Relaxed structures: Ga5PAs2Sb2

One point defect at a time was put into Ga5PAs2Sb2: P-on-Ga antisite (site 2 of 5); As vacancy (site 1 of 2); Li interstitial. The perfect cell has 30 atoms. Its lattice was held, and the atoms relaxed.

Ga5PAs2Sb2 (P1), relaxed in r2SCAN:
30
Lattice="-1.5803 -4.1107 5.584 -1.5803 8.2214 5.584 -9.0887 2.0553 -5.5846" pbc="T T T"
Ga -7.818 0.001 -2.051
Ga -7.818 4.112 -2.051
P -8.289 2.055 -0.827
P -8.289 6.166 -0.827
Ga -10.565 2.055 -0.121
Ga -10.565 6.166 -0.121
Sb -4.435 2.056 0.254
Ga -6.932 -2.054 1.124
Ga -6.932 2.056 1.124
Ga -6.932 6.167 1.124
Sb -10.982 -0.001 1.42
Sb -10.982 4.109 1.42
Sb -10.982 8.22 1.42
Ga -2.786 -2.055 2.289
Ga -2.786 2.055 2.289
As -7.152 0 2.513
As -7.152 4.111 2.513
As -7.152 8.221 2.513
Ga -9.398 4.112 3.533
As -3.127 -0.001 3.622
As -3.127 4.11 3.622
Ga -5.485 0.001 4.337
Ga -5.485 4.112 4.337
Ga -5.485 8.222 4.337
P -9.869 6.166 4.757
Ga -12.145 6.166 5.463
Sb -6.015 2.056 5.838
Sb -6.015 6.166 5.838
Ga -4.366 2.055 7.873
As -4.707 4.11 9.206

Ga5PAs2Sb2 (P1), relaxed in PBEsol:
30
Lattice="-1.5754 -4.1012 5.5666 -1.5754 8.2024 5.5666 -9.0638 2.0506 -5.568" pbc="T T T"
Ga -7.794 0.001 -2.039
Ga -7.794 4.102 -2.039
P -8.267 2.05 -0.828
P -8.267 6.151 -0.828
Ga -10.533 2.05 -0.121
Ga -10.533 6.151 -0.121
Sb -4.43 2.051 0.252
Ga -6.922 -2.05 1.121
Ga -6.922 2.052 1.121
Ga -6.922 6.153 1.121
Sb -10.946 -0.002 1.418
Sb -10.946 4.099 1.418
Sb -10.946 8.201 1.418
Ga -2.778 -2.051 2.277
Ga -2.778 2.05 2.277
As -7.13 0 2.505
As -7.13 4.101 2.505
As -7.13 8.202 2.505
Ga -9.369 4.102 3.528
As -3.114 -0.001 3.609
As -3.114 4.1 3.609
Ga -5.466 0.002 4.323
Ga -5.466 4.103 4.323
Ga -5.466 8.204 4.323
P -9.842 6.151 4.739
Ga -12.109 6.151 5.445
Sb -6.005 2.051 5.819
Sb -6.005 6.153 5.819
Ga -4.354 2.05 7.844
As -4.69 4.1 9.176

A neutral P-on-Ga antisite (site 2 of 5) in Ga5PAs2Sb2 (P1), 30-atom cell, relaxed in r2SCAN:
30
Lattice="-1.5803 -4.1107 5.584 -1.5803 8.2214 5.584 -9.0887 2.0553 -5.5846" pbc="T T T"
Sb -9.355 4.109 -4.039
Ga -7.831 -0.117 -2.01
P -7.789 4.242 -1.941
P -8.275 6.345 -0.931
P -8.324 1.826 -0.839
Ga -10.554 6.203 -0.202
Ga -10.539 1.989 -0.099
Sb -4.413 2.028 0.296
Ga -6.922 6.218 1.045
Ga -6.964 2.041 1.057
Ga -6.965 -2.077 1.16
Sb -10.95 4.13 1.336
Sb -10.975 8.172 1.444
Ga -2.788 -2.078 2.301
Ga -2.78 2.026 2.375
As -7.158 4.143 2.415
As -7.191 0.039 2.509
As -7.167 8.195 2.532
Ga -9.39 4.215 3.458
As -3.138 4.152 3.579
As -3.157 -0.051 3.67
Ga -5.512 4.15 4.271
Ga -5.484 8.207 4.349
Ga -5.526 -0.016 4.377
P -9.867 6.124 4.781
Ga -12.116 6.14 5.535
Sb -6 2.101 5.803
Sb -6.038 6.16 5.862
Ga -4.331 2.097 7.835
As -4.688 4.11 9.255

A neutral P-on-Ga antisite (site 2 of 5) in Ga5PAs2Sb2 (P1), 30-atom cell, relaxed in PBEsol:
30
Lattice="-1.5754 -4.1012 5.5666 -1.5754 8.2024 5.5666 -9.0638 2.0506 -5.568" pbc="T T T"
Sb -9.313 4.091 -4.038
Ga -7.796 -0.098 -2.019
P -7.774 4.138 -1.924
P -8.279 1.883 -0.866
P -8.269 6.318 -0.918
Ga -10.525 6.198 -0.195
Ga -10.503 2.012 -0.095
Sb -4.405 2.018 0.305
Ga -6.928 6.201 1.039
Ga -6.938 -2.08 1.142
Ga -6.948 2.043 1.076
Sb -10.922 4.135 1.347
Sb -10.946 8.164 1.44
Ga -2.781 -2.066 2.293
Ga -2.761 2.024 2.367
As -7.146 4.137 2.419
As -7.173 0.005 2.495
As -7.135 8.176 2.519
Ga -9.371 4.2 3.472
As -3.124 4.143 3.569
As -3.145 -0.048 3.665
Ga -5.49 4.134 4.255
Ga -5.464 8.189 4.336
Ga -5.515 -0.018 4.365
P -9.837 6.132 4.758
Ga -12.083 6.127 5.502
Sb -6.004 2.094 5.782
Sb -6.016 6.14 5.837
Ga -4.329 2.09 7.802
As -4.673 4.101 9.217

A neutral As vacancy (site 1 of 2) in Ga5PAs2Sb2 (P1), 30-atom cell, relaxed in r2SCAN:
29
Lattice="-1.5803 -4.1107 5.584 -1.5803 8.2214 5.584 -9.0887 2.0553 -5.5846" pbc="T T T"
Ga -7.733 -0.035 -1.984
Ga -7.641 4.212 -1.945
P -8.322 2.053 -0.85
P -8.307 6.251 -0.768
Ga -10.589 6.205 -0.112
Sb -4.356 2.091 0.177
Ga -6.839 2.382 0.928
Ga -6.84 6.24 1.096
Ga -6.744 -1.936 1.406
Sb -10.961 4.124 1.442
Sb -10.858 0.027 1.48
Sb -10.935 8.231 1.505
Ga -2.705 2.016 2.347
Ga -2.734 -2.012 2.38
As -7.153 4.191 2.543
As -7.061 8.211 2.576
As -3.119 4.114 3.608
Ga -9.397 4.184 3.612
Ga -6.67 -0.35 3.654
As -3.329 0.009 3.675
Ga -5.471 3.998 4.35
Ga -5.42 8.125 4.398
P -9.744 6.219 4.951
Ga -1.545 0.017 5.395
Ga -12.068 6.163 5.494
Sb -6.022 1.78 5.607
Sb -5.923 6.069 5.909
Ga -4.393 2.008 7.755
As -4.65 4.07 9.21

A neutral As vacancy (site 1 of 2) in Ga5PAs2Sb2 (P1), 30-atom cell, relaxed in PBEsol:
29
Lattice="-1.5754 -4.1012 5.5666 -1.5754 8.2024 5.5666 -9.0638 2.0506 -5.568" pbc="T T T"
Ga -7.711 -0.029 -1.974
Ga -7.583 4.194 -1.933
P -8.315 2.049 -0.859
P -8.282 6.231 -0.77
Ga -10.559 6.188 -0.11
Sb -4.33 2.12 0.168
Ga -6.826 2.345 0.936
Ga -6.818 6.225 1.091
Ga -6.736 -1.919 1.392
Sb -10.919 4.107 1.442
Sb -10.828 0.015 1.493
Sb -10.908 8.213 1.505
Ga -2.738 -2 2.378
Ga -2.708 2 2.352
As -7.129 4.181 2.532
As -7.038 8.204 2.568
Ga -6.581 -0.312 3.605
As -3.11 4.105 3.597
Ga -9.363 4.174 3.614
As -3.395 0.003 3.678
Ga -5.456 3.986 4.339
Ga -5.402 8.122 4.391
P -9.719 6.208 4.937
Ga -1.563 0.002 5.379
Ga -12.039 6.149 5.471
Sb -5.997 1.754 5.578
Sb -5.91 6.057 5.884
Ga -4.375 2.001 7.722
As -4.636 4.056 9.172

A neutral Li interstitial in Ga5PAs2Sb2 (P1), 30-atom cell, relaxed in r2SCAN:
31
Lattice="-1.5803 -4.1107 5.584 -1.5803 8.2214 5.584 -9.0887 2.0553 -5.5846" pbc="T T T"
Ga -7.81 -0.015 -2.055
Ga -7.826 4.128 -2.03
P -8.238 2.053 -0.839
P -8.278 6.174 -0.822
Ga -10.467 2.049 -0.121
Ga -10.552 6.175 -0.149
Sb -4.441 2.047 0.267
Ga -6.932 -2.074 1.108
Ga -6.934 2.076 1.135
Ga -6.935 6.164 1.129
Sb -10.977 -0.014 1.437
Sb -10.967 4.131 1.416
Sb -10.975 8.214 1.418
Ga -2.78 -2.064 2.276
Ga -2.802 1.973 2.351
As -7.199 -0.003 2.466
As -7.164 4.119 2.512
As -7.15 8.219 2.508
Ga -9.398 4.108 3.546
As -3.116 4.121 3.597
As -3.139 -0.046 3.671
Ga -5.575 -0.006 4.269
Ga -5.478 4.118 4.305
Ga -5.499 8.218 4.335
P -9.866 6.162 4.751
Ga -12.129 6.159 5.469
Sb -6.017 2.073 5.827
Sb -6.013 6.159 5.834
Li -3.922 -0.001 6.386
Ga -4.375 2.145 7.908
As -4.713 4.149 9.24

A neutral Li interstitial in Ga5PAs2Sb2 (P1), 30-atom cell, relaxed in PBEsol:
31
Lattice="-1.5754 -4.1012 5.5666 -1.5754 8.2024 5.5666 -9.0638 2.0506 -5.568" pbc="T T T"
Ga -7.785 -0.016 -2.044
Ga -7.803 4.12 -2.018
P -8.212 2.048 -0.843
P -8.255 6.161 -0.822
Ga -10.522 6.16 -0.153
Ga -10.435 2.043 -0.121
Sb -4.434 2.045 0.268
Ga -6.92 -2.071 1.104
Ga -6.921 2.074 1.131
Ga -6.92 6.15 1.125
Sb -10.944 -0.013 1.436
Sb -10.933 4.121 1.411
Sb -10.939 8.193 1.415
Ga -2.771 -2.058 2.263
Ga -2.795 1.965 2.344
As -7.182 -0.004 2.452
As -7.143 4.111 2.505
As -7.128 8.2 2.5
Ga -9.371 4.098 3.538
As -3.102 4.113 3.58
As -3.129 -0.051 3.664
Ga -5.558 -0.005 4.252
Ga -5.457 4.108 4.289
Ga -5.482 8.201 4.323
P -9.839 6.147 4.732
Ga -12.092 6.145 5.453
Sb -6.004 2.068 5.808
Sb -6.002 6.143 5.814
Li -3.912 -0.002 6.369
Ga -4.362 2.144 7.88
As -4.697 4.145 9.215
